Relaxed structures: Pb2AsNbO6

In Pb2AsNbO6, every As atom was replaced by P or Bi. Each began in the structure of Pb2AsNbO6, and the atoms and the lattice relaxed within its symmetry.

Pb2PNbO6 (Pmm2), held on the lattice of Pb2AsNbO6, relaxed in PBEsol (VASP):
{"group": "Pmm2", "cell": {"a": 4.024, "b": 8.116, "c": 4.406}, "sites": [["Nb", "1c", 0.5, 0, 0.4101], ["O", "1a", 0, 0, 0.4935], ["O", "1b", 0, 0.5, 0.4919], ["O", "1c", 0.5, 0, 0], ["O", "1d", 0.5, 0.5, 0.0781], ["O", "2h", 0.5, 0.2328, 0.522], ["P", "1d", 0.5, 0.5, 0.4282], ["Pb", "2g", 0, 0.2729, 0.8369]]}
